Relaxed structures: AlGa3Sb4

In AlGa3Sb4, one Ga atom in 12 was replaced by Ge, Cd or Sn. All runs used one cell of 32 atoms, in which the atoms and the lattice relaxed.

Ge substituting for Ga in AlGa3Sb4 (P-43m), 1 in 12, relaxed in r2SCAN (VASP):
{"group": "I-42m", "cell": {"a": 12.331, "c": 12.344}, "sites": [["Al", "8i", 0.2497, 0.2497, 0.4991], ["Ga", "2b", 0, 0, 0.5], ["Ga", "4c", 0, 0.5, 0], ["Ga", "16j", 0.0012, 0.2508, 0.7491], ["Ge", "2a", 0, 0, 0], ["Sb", "8i", 0.1248, 0.1248, 0.6249], ["Sb", "8i", 0.1268, 0.1268, 0.1282], ["Sb", "16j", 0.1245, 0.3755, 0.3749]]}

Ge substituting for Ga in AlGa3Sb4 (P-43m), 1 in 12, relaxed in PBE (VASP):
{"group": "I-42m", "cell": {"a": 12.479, "c": 12.485}, "sites": [["Al", "8i", 0.2497, 0.2497, 0.4988], ["Ga", "2b", 0, 0, 0.5], ["Ga", "4c", 0, 0.5, 0], ["Ga", "16j", 0.0015, 0.2507, 0.7492], ["Ge", "2a", 0, 0, 0], ["Sb", "8i", 0.1251, 0.1251, 0.6245], ["Sb", "8i", 0.1267, 0.1267, 0.1276], ["Sb", "16j", 0.1246, 0.3751, 0.375]]}

Cd substituting for Ga in AlGa3Sb4 (P-43m), 1 in 12, relaxed in r2SCAN (VASP):
{"group": "I-42m", "cell": {"a": 12.33, "c": 12.342}, "sites": [["Al", "8i", 0.2489, 0.2489, 0.5018], ["Cd", "2a", 0, 0, 0], ["Ga", "2b", 0, 0, 0.5], ["Ga", "4c", 0, 0.5, 0], ["Ga", "16j", 0.0019, 0.2513, 0.2515], ["Sb", "8i", 0.1235, 0.1235, 0.6261], ["Sb", "8i", 0.1292, 0.1292, 0.1302], ["Sb", "16j", 0.1232, 0.3744, 0.8759]]}

Cd substituting for Ga in AlGa3Sb4 (P-43m), 1 in 12, relaxed in PBE (VASP):
{"group": "I-42m", "cell": {"a": 12.474, "c": 12.477}, "sites": [["Al", "8i", 0.2487, 0.2487, 0.5019], ["Cd", "2a", 0, 0, 0], ["Ga", "2b", 0, 0, 0.5], ["Ga", "4c", 0, 0.5, 0], ["Ga", "16j", 0.0021, 0.2512, 0.2513], ["Sb", "8i", 0.1237, 0.1237, 0.626], ["Sb", "8i", 0.1292, 0.1292, 0.1294], ["Sb", "16j", 0.1235, 0.3742, 0.8761]]}

Sn substituting for Ga in AlGa3Sb4 (P-43m), 1 in 12, relaxed in r2SCAN (VASP):
{"group": "I-42m", "cell": {"a": 12.392, "c": 12.386}, "sites": [["Al", "8i", 0.2479, 0.2479, 0.4987], ["Ga", "2b", 0, 0, 0.5], ["Ga", "4c", 0, 0.5, 0], ["Ga", "16j", 0.0014, 0.2525, 0.7473], ["Sb", "8i", 0.1241, 0.1241, 0.625], ["Sb", "8i", 0.1326, 0.1326, 0.1337], ["Sb", "16j", 0.1237, 0.3754, 0.8756], ["Sn", "2a", 0, 0, 0]]}

Sn substituting for Ga in AlGa3Sb4 (P-43m), 1 in 12, relaxed in PBE (VASP):
{"group": "I-42m", "cell": {"a": 12.535, "c": 12.53}, "sites": [["Al", "8i", 0.248, 0.248, 0.4986], ["Ga", "2b", 0, 0, 0.5], ["Ga", "4c", 0, 0.5, 0], ["Ga", "16j", 0.0017, 0.2525, 0.7474], ["Sb", "8i", 0.1244, 0.1244, 0.6247], ["Sb", "8i", 0.1325, 0.1325, 0.1332], ["Sb", "16j", 0.1242, 0.3752, 0.8757], ["Sn", "2a", 0, 0, 0]]}
